Relaxed structures: Sr2Pt2InSn3

In Sr2Pt2InSn3, a fraction x of the In atoms was replaced by Ga. Every composition used one cell of 16 atoms with 2 of these sites, and the atoms and the lattice relaxed.

Sr2Pt2InSn3 (P1), relaxed in PBEsol (VASP):
16
Lattice="-5.732 2.2156 -0.0008 5.7303 6.6426 0.0011 0.0866 -4.4294 -7.6212" pbc="T T T"
Pt -3.087 -0.001 -7.599
Pt 2.644 2.212 -7.598
Sn -2.372 -2.216 -6.092
Sn -2.373 2.214 -6.092
Sn -4.714 0.003 -5.339
Sn 1.017 2.216 -5.338
Pt 1.733 0.001 -3.857
Pt 1.732 4.43 -3.857
Sr -1.437 0.001 -3.799
Sr -1.438 4.43 -3.799
In 0.98 2.214 -2.29
In 0.98 6.643 -2.289
Sn -2.487 2.215 -1.541
Sn 3.244 4.428 -1.54
Sr -0.016 4.429 -0.003
Sr 5.715 6.642 -0.002

Sr2Pt2GaSn3 (P1), relaxed in PBEsol (VASP):
16
Lattice="-5.7581 2.1793 -0.0265 5.7579 6.5374 0.028 0.0508 -4.3596 -7.4911" pbc="T T T"
Sn -2.495 -2.181 -5.972
Sn -2.495 2.177 -5.971
Sn -4.819 0 -5.237
Sn 0.939 2.179 -5.21
Sr -1.442 0 -3.74
Pt 1.669 0 -3.662
Sr -1.443 4.358 -3.739
Pt 1.669 4.358 -3.662
Ga 1.169 2.177 -2.267
Ga 1.169 6.536 -2.266
Sn -2.454 2.18 -1.515
Sn 3.304 4.359 -1.488
Sr -0.012 0 -0.139
Sr -0.012 4.358 -0.138
Pt -3.26 4.358 -0.026
Pt 2.498 6.537 0.001
